Tl4TiCrO6 (C2/c)

The starting structure is that of Li2TiO3 (C2/c), with the Ti on one of its sites replaced by Cr, and Li replaced by Tl.

VASP relaxed the atoms and the lattice in PBE+U, with PBE PAW potentials (O, Ti_pv, Cr_pv, Tl_d), a 520 eV cutoff, Gaussian smearing of 0.05 eV, U = 3.7 eV on Cr d and 5×5×2 k-points along the computed cell's own vectors. r2SCAN was run once at that geometry, with no U, from the same starting spins. Its potential for Cr has the 3p shell in the core. The spins are collinear and spin–orbit coupling is left out, so no moment has an orbital part. An atom's moment is the part within a sphere round it, so the atoms' moments needn't add up to the cell's. In a test, such moments on V to Ni lay typically 0.2 to 0.4 μB from measured ordered moments. In a test, a search of spin orders like the one below ended with antiparallel spins for three in four known antiferromagnets, and with parallel ones for seven in eight ferromagnets.

Computing times, on virtual CPUs of a shared server
Method | k-points | Work | Runs | Total CPU time
PBE+U (VASP) | 5×5×2 | 1 cell of 24 atoms, relaxed | 22 | 13 h
r2SCAN (VASP) | 5×5×2 | 1 cell of 24 atoms, fixed geometry | 1 | 2.4 h
A total includes any relaxation, mostly from another method's geometry, and further runs for band edges, spin states, other properties or references, whose cells and meshes can differ.

A machine-learned potential finds that the relaxed structure, once disturbed, distorts and gains about 85 meV per atom or more. The atoms moved far, or the cell changed much in shape, as it relaxed. So its bonds may not be those of the starting structure. In a metal, r2SCAN tends to overstate moments. The PBE+U formation energy is against the pure elements, each relaxed by the same method but with no U on Cr. It includes the fitted corrections of Wang et al. (2021) that the Materials Project uses: −0.687 eV for each O and −1.999 eV for each Cr. In a test on known compounds, such values lay typically 0.05 eV per atom from measured enthalpies, and over 0.18 in one case of ten. It doesn't show whether the crystal is stable against other compounds.

The crystal is monoclinic, C2/c (No. 15), with a = 5.485 Å, b = 9.661 Å, c = 14.598 Å, β = 93.2°. These and the sites are of the conventional cell, and the computed one has 24 atoms.

Element | Site | Position | Spin moment in PBE+U (μB) | Spin moment in r2SCAN (μB)
O | 8f | 0.2036, 0.1385, 0.3240 | −0.02 | −0.01
O | 8f | 0.3069, 0.2583, 0.1747 | −0.02 | −0.01
O | 8f | 0.1513, 0.4524, 0.3206 | −0.02 | 0.00
Ti | 4e | 0, 0.6289, 1/4 | 0.02 | 0.03
Cr | 4e | 0, 0.2828, 1/4 | 2.98 | 2.90
Tl | 8f | 0.2560, 0.0842, 0.0287 | 0.00 | 0.00
Tl | 4d | 1/4, 3/4, 0 | 0.00 | 0.00
Tl | 4e | 0, 0.0459, 3/4 | 0.02 | 0.03

Net spin moment of the 24-atom cell: PBE+U gives 6.02 μB, r2SCAN gives 6.03 μB
Formation energy: PBE+U gives −1.696 eV/atom
Volume: PBE+U gives 16.09 Å³ per atom

In PBE+U the state given has parallel spins, and no gap or one of under 0.1 eV. Its spins started with sizes of 0.6 μB on Ti and 4 μB on Cr. The crystal was first relaxed from a start with parallel spins, and one other pattern of signs was then tried at that geometry. The first state is the one given. The other had antiparallel spins that cancel, and lay within 1 meV per atom of Cr of it, above or below. So small a difference leaves the true order open. The relaxation kept the symmetry of the atoms and their starting spins. Any distortions of under 0.02 Å were then averaged out.